Relaxed structures: Pb2ZrTiO6

In Pb2ZrTiO6, every Zr atom was replaced by Sn or Hf. Each began in the structure of Pb2ZrTiO6, and the atoms and the lattice relaxed within its symmetry.

Pb2ZrTiO6 (Imm2), relaxed in LAK (VASP):
{"group": "Imm2", "cell": {"a": 5.796, "b": 8.119, "c": 5.906}, "sites": [["O", "4c", 0.2331, 0.5, 0.2117], ["O", "4c", 0.2496, 0, 0.1986], ["O", "4d", 0, 0.2571, 0.4473], ["Pb", "4d", 0, 0.2536, 0.0401], ["Ti", "2b", 0, 0.5, 0.4946], ["Zr", "2a", 0, 0, 0.4959]]}

Pb2ZrTiO6 (Imm2), relaxed in LDA+U (SIESTA):
{"group": "Imm2", "cell": {"a": 5.672, "b": 8.025, "c": 5.731}, "sites": [["O", "4c", 0.2351, 0.5, 0.2224], ["O", "4c", 0.2473, 0, 0.2072], ["O", "4d", 0, 0.2566, 0.4574], ["Pb", "4d", 0, 0.2489, 0.0189], ["Ti", "2b", 0, 0.5, 0.4857], ["Zr", "2a", 0, 0, 0.4885]]}

Pb2SnTiO6 (Imm2), relaxed in PBE (GPAW):
{"group": "Imm2", "cell": {"a": 5.792, "b": 8.066, "c": 5.829}, "sites": [["O", "4c", 0.2283, 0.5, 0.204], ["O", "4c", 0.2476, 0.5, 0.7092], ["O", "4d", 0, 0.2566, 0.4507], ["Pb", "4d", 0, 0.2681, 0.0353], ["Sn", "2a", 0, 0, 0.4844], ["Ti", "2b", 0, 0.5, 0.5031]]}

Pb2SnTiO6 (Imm2), relaxed in LAK (VASP):
{"group": "Imm2", "cell": {"a": 5.75, "b": 8.072, "c": 5.774}, "sites": [["O", "4c", 0.2304, 0.5, 0.2095], ["O", "4c", 0.2496, 0.5, 0.7106], ["O", "4d", 0, 0.255, 0.4538], ["Pb", "4d", 0, 0.2627, 0.0297], ["Sn", "2a", 0, 0, 0.4847], ["Ti", "2b", 0, 0.5, 0.4943]]}

Pb2SnTiO6 (Imm2), relaxed in LDA+U (SIESTA):
{"group": "Imm2", "cell": {"a": 5.66, "b": 7.986, "c": 5.677}, "sites": [["O", "4c", 0.2312, 0.5, 0.2192], ["O", "4c", 0.2484, 0, 0.2119], ["O", "4d", 0, 0.2559, 0.459], ["Pb", "4d", 0, 0.2551, 0.0164], ["Sn", "2a", 0, 0, 0.4854], ["Ti", "2b", 0, 0.5, 0.4875]]}

Pb2HfTiO6 (Imm2), relaxed in PBE (GPAW) (doubtful):
{"group": "Imm2", "cell": {"a": 5.792, "b": 8.105, "c": 5.87}, "sites": [["Hf", "2a", 0, 0, 0.4882], ["O", "4c", 0.2327, 0.5, 0.209], ["O", "4c", 0.2483, 0.5, 0.7035], ["O", "4d", 0, 0.257, 0.4494], ["Pb", "4d", 0, 0.262, 0.0378], ["Ti", "2b", 0, 0.5, 0.4984]]}

Pb2HfTiO6 (Imm2), relaxed in LAK (VASP):
{"group": "Imm2", "cell": {"a": 5.759, "b": 8.091, "c": 5.84}, "sites": [["Hf", "2a", 0, 0, 0.4916], ["O", "4c", 0.2348, 0.5, 0.2121], ["O", "4c", 0.2493, 0, 0.2036], ["O", "4d", 0, 0.2555, 0.4508], ["Pb", "4d", 0, 0.2553, 0.0342], ["Ti", "2b", 0, 0.5, 0.4929]]}

Pb2HfTiO6 (Imm2), relaxed in LDA+U (SIESTA):
{"group": "Imm2", "cell": {"a": 5.65, "b": 7.991, "c": 5.686}, "sites": [["Hf", "2a", 0, 0, 0.4861], ["O", "4c", 0.2374, 0.5, 0.223], ["O", "4c", 0.2481, 0, 0.2116], ["O", "4d", 0, 0.2554, 0.4608], ["Pb", "4d", 0, 0.2501, 0.0122], ["Ti", "2b", 0, 0.5, 0.4847]]}
